Relaxed structures: Mo2VSnS8

One point defect at a time was put into Mo2VSnS8: Mo vacancy (site 1 of 2); Mo vacancy (site 2 of 2). The perfect cell has 36 atoms. Its lattice was held, and the atoms relaxed.

Mo2VSnS8 (P3m1), spin-polarized, relaxed in r2SCAN+rVV10:
{"group": "P3m1", "cell": {"a": 3.285, "c": 24.518}, "sites": [["Mo", "1b", "1/3", "2/3", 0.1232], ["Mo", "1c", "2/3", "1/3", 0.8738], ["S", "1b", "1/3", "2/3", 0.309], ["S", "1b", "1/3", "2/3", 0.4433], ["S", "1b", "1/3", "2/3", 0.8117], ["S", "1b", "1/3", "2/3", 0.9358], ["S", "1c", "2/3", "1/3", 0.0612], ["S", "1c", "2/3", "1/3", 0.1853], ["S", "1c", "2/3", "1/3", 0.5675], ["S", "1c", "2/3", "1/3", 0.6861], ["Sn", "1c", "2/3", "1/3", 0.3762], ["V", "1b", "1/3", "2/3", 0.6269]]}

Mo2VSnS8 (P3m1), spin-polarized, relaxed in rVV10:
{"group": "P3m1", "cell": {"a": 3.328, "c": 24.383}, "sites": [["Mo", "1b", "1/3", "2/3", 0.8765], ["Mo", "1c", "2/3", "1/3", 0.1269], ["S", "1b", "1/3", "2/3", 0.0638], ["S", "1b", "1/3", "2/3", 0.1901], ["S", "1b", "1/3", "2/3", 0.5539], ["S", "1b", "1/3", "2/3", 0.6919], ["S", "1c", "2/3", "1/3", 0.3136], ["S", "1c", "2/3", "1/3", 0.4338], ["S", "1c", "2/3", "1/3", 0.8133], ["S", "1c", "2/3", "1/3", 0.9397], ["Sn", "1c", "2/3", "1/3", 0.6228], ["V", "1b", "1/3", "2/3", 0.3737]]}

A neutral Mo vacancy (site 1 of 2) in Mo2VSnS8 (P3m1), 36-atom cell, spin-polarized, relaxed in r2SCAN+rVV10:
35
Lattice="4.9275 2.8449 0 4.9275 -2.8449 0 0 0 -24.5178" pbc="T T T"
S 4.808 -0.966 -22.978
S 8.282 -0.842 -22.979
S 6.651 1.778 -22.978
Mo 4.937 0.938 -21.83
Mo 8.222 0.938 -21.172
S 4.874 -0.845 -20.014
S 6.512 1.775 -20.014
S 3.422 1.883 -20.015
S 1.646 0.943 -16.99
S 4.931 0.943 -16.984
S 8.216 0.943 -16.987
Sn 4.926 -0.949 -15.338
Sn 8.211 -0.948 -15.337
Sn 6.57 1.896 -15.338
S 3.28 -1.893 -13.69
S 6.565 -1.893 -13.694
S 4.923 0.952 -13.69
S 1.635 -0.94 -10.61
S 4.92 -0.94 -10.61
S 8.205 -0.94 -10.61
V 3.277 -1.888 -9.154
V 6.562 -1.888 -9.154
V 4.92 0.957 -9.154
S 1.635 -0.94 -7.7
S 4.92 -0.94 -7.7
S 8.205 -0.94 -7.7
S 3.285 -1.896 -4.591
S 6.57 -1.896 -4.59
S 4.928 0.949 -4.591
Mo 1.642 -0.947 -3.069
Mo 4.928 -0.947 -3.069
Mo 3.285 1.897 -3.069
S 3.285 -1.896 -1.552
S 6.57 -1.896 -1.544
S 4.928 0.949 -1.548

A neutral Mo vacancy (site 1 of 2) in Mo2VSnS8 (P3m1), 36-atom cell, spin-polarized, relaxed in rVV10:
35
Lattice="4.9927 2.8826 0 4.9927 -2.8826 0 0 0 -24.3832" pbc="T T T"
S 4.883 -0.983 -22.866
S 8.388 -0.862 -22.866
S 6.738 1.809 -22.864
Mo 5.004 0.948 -21.711
Mo 8.333 0.947 -21.035
S 4.946 -0.869 -19.865
S 6.606 1.803 -19.865
S 3.46 1.905 -19.867
S 1.672 0.952 -16.927
S 5 0.952 -16.922
S 8.329 0.952 -16.92
Sn 1.664 -0.961 -15.234
Sn 4.991 -0.962 -15.233
Sn 8.32 -0.96 -15.233
S 6.649 -1.914 -13.552
S 3.32 -1.913 -13.546
S 4.984 0.969 -13.549
S 1.653 -0.949 -10.586
S 4.982 -0.949 -10.586
S 8.31 -0.95 -10.586
V 3.318 -1.911 -9.117
V 6.646 -1.911 -9.117
V 4.982 0.972 -9.117
S 1.654 -0.95 -7.651
S 4.982 -0.95 -7.651
S 8.311 -0.95 -7.651
S 3.33 -1.921 -4.611
S 1.665 0.962 -4.61
S 4.994 0.962 -4.611
Mo 1.665 -0.96 -3.069
Mo 4.994 -0.96 -3.069
Mo 3.33 1.922 -3.069
S 3.33 -1.921 -1.531
S 1.665 0.962 -1.523
S 4.994 0.962 -1.529

A neutral Mo vacancy (site 2 of 2) in Mo2VSnS8 (P3m1), 36-atom cell, spin-polarized, relaxed in r2SCAN+rVV10:
35
Lattice="4.9275 2.8449 0 4.9275 -2.8449 0 0 0 -24.5178" pbc="T T T"
S 4.931 -0.974 -23.042
S 3.289 1.87 -23.039
S 6.574 1.871 -23.034
Mo 1.646 0.923 -21.517
Mo 4.931 0.922 -21.517
Mo 8.217 0.922 -21.517
S 4.931 -0.974 -19.996
S 3.289 1.87 -19.995
S 6.574 1.87 -19.994
S 1.637 0.935 -16.932
S 4.922 0.935 -16.932
S 8.207 0.935 -16.932
Sn 4.912 -0.947 -15.284
Sn 8.197 -0.947 -15.284
Sn 6.555 1.897 -15.284
S 3.261 -1.882 -13.639
S 6.546 -1.881 -13.639
S 4.904 0.963 -13.639
S 1.609 -0.916 -10.565
S 4.894 -0.915 -10.562
S 8.179 -0.915 -10.563
V 3.251 -1.862 -9.107
V 6.536 -1.865 -9.108
V 4.896 0.981 -9.108
S 1.609 -0.916 -7.653
S 8.179 -0.916 -7.658
S 4.894 -0.916 -7.648
S 8.143 0.835 -4.567
S 1.766 0.96 -4.565
S 4.846 1.066 -4.567
Mo 6.562 1.901 -3.416
Mo 8.204 -0.944 -2.753
S 1.693 0.834 -1.603
S 8.077 0.961 -1.604
S 4.992 1.059 -1.605

A neutral Mo vacancy (site 2 of 2) in Mo2VSnS8 (P3m1), 36-atom cell, spin-polarized, relaxed in rVV10:
35
Lattice="4.9927 2.8826 0 4.9927 -2.8826 0 0 0 -24.3832" pbc="T T T"
S 5 -0.997 -22.934
S 3.336 1.885 -22.928
S 6.664 1.885 -22.925
Mo 1.672 0.925 -21.387
Mo 5 0.924 -21.387
Mo 8.329 0.924 -21.387
S 5 -0.998 -19.846
S 3.336 1.885 -19.845
S 6.665 1.885 -19.845
S 1.667 0.934 -16.864
S 4.996 0.935 -16.864
S 8.323 0.935 -16.864
Sn 4.978 -0.962 -15.179
Sn 8.306 -0.962 -15.179
Sn 6.642 1.921 -15.176
S 3.3 -1.897 -13.496
S 6.627 -1.896 -13.496
S 4.962 0.985 -13.496
S 1.625 -0.921 -10.55
S 4.953 -0.921 -10.544
S 8.281 -0.92 -10.545
V 3.288 -1.88 -9.08
V 6.616 -1.883 -9.081
V 4.955 1.001 -9.081
S 1.625 -0.921 -7.615
S 4.953 -0.921 -7.606
S 8.282 -0.921 -7.617
S 8.258 0.857 -4.581
S 1.784 0.98 -4.579
S 4.913 1.081 -4.582
Mo 1.657 -0.951 -3.423
Mo 8.314 -0.951 -2.737
S 1.71 0.856 -1.581
S 8.193 0.982 -1.582
S 5.057 1.069 -1.584
